Relaxed structures: Hf2ZrO6

In Hf2ZrO6, every Zr atom was replaced by Ti, Ge or Sn. Each began in the structure of Hf2ZrO6, and the atoms and the lattice relaxed within its symmetry.

Hf2TiO6 (Immm), unstable to distortion according to a learned potential, relaxed in r2SCAN (VASP):
{"group": "Immm", "cell": {"a": 3.523, "b": 4.962, "c": 10.487}, "sites": [["Hf", "4i", 0, 0, 0.3351], ["O", "4h", 0, 0.2582, 0.5], ["O", "8l", 0, 0.2466, 0.163], ["Ti", "2a", 0, 0, 0]]}

Hf2TiO6 (Immm), unstable to distortion according to a learned potential, relaxed in PBEsol (VASP):
{"group": "Immm", "cell": {"a": 3.514, "b": 4.947, "c": 10.447}, "sites": [["Hf", "4i", 0, 0, 0.3352], ["O", "4h", 0, 0.259, 0.5], ["O", "8l", 0, 0.2465, 0.1628], ["Ti", "2a", 0, 0, 0]]}

Hf2GeO6 (Immm), unstable to distortion according to a learned potential, relaxed in r2SCAN (VASP):
{"group": "Immm", "cell": {"a": 3.512, "b": 4.958, "c": 10.472}, "sites": [["Ge", "2a", 0, 0, 0], ["Hf", "4i", 0, 0, 0.3352], ["O", "4h", 0, 0.2615, 0.5], ["O", "8l", 0, 0.2438, 0.1612]]}

Hf2GeO6 (Immm), unstable to distortion according to a learned potential, relaxed in PBEsol (VASP):
{"group": "Immm", "cell": {"a": 3.486, "b": 4.958, "c": 10.534}, "sites": [["Ge", "2a", 0, 0, 0], ["Hf", "4i", 0, 0, 0.3344], ["O", "4h", 0, 0.2605, 0.5], ["O", "8l", 0, 0.2437, 0.1621]]}

Hf2SnO6 (Immm), unstable to distortion according to a learned potential, relaxed in r2SCAN (VASP):
{"group": "Immm", "cell": {"a": 3.539, "b": 5.052, "c": 10.812}, "sites": [["Hf", "4i", 0, 0, 0.3321], ["O", "4h", 0, 0.2488, 0.5], ["O", "8l", 0, 0.2493, 0.1672], ["Sn", "2a", 0, 0, 0]]}

Hf2SnO6 (Immm), unstable to distortion according to a learned potential, relaxed in PBEsol (VASP):
{"group": "Immm", "cell": {"a": 3.528, "b": 5.047, "c": 10.825}, "sites": [["Hf", "4i", 0, 0, 0.3316], ["O", "4h", 0, 0.2476, 0.5], ["O", "8l", 0, 0.2495, 0.1676], ["Sn", "2a", 0, 0, 0]]}

Hf2TiO6 (Immm), held on the lattice of Hf2ZrO6, relaxed in r2SCAN (VASP):
{"group": "Immm", "cell": {"a": 3.573, "b": 5.053, "c": 10.718}, "sites": [["Hf", "4i", 0, 0, 0.3353], ["O", "4h", 0, 0.2565, 0.5], ["O", "8l", 0, 0.2467, 0.1634], ["Ti", "2a", 0, 0, 0]]}

Hf2TiO6 (Immm), held on the lattice of Hf2ZrO6, relaxed in PBEsol (VASP):
{"group": "Immm", "cell": {"a": 3.561, "b": 5.036, "c": 10.682}, "sites": [["Hf", "4i", 0, 0, 0.3353], ["O", "4h", 0, 0.2571, 0.5], ["O", "8l", 0, 0.2464, 0.1632], ["Ti", "2a", 0, 0, 0]]}
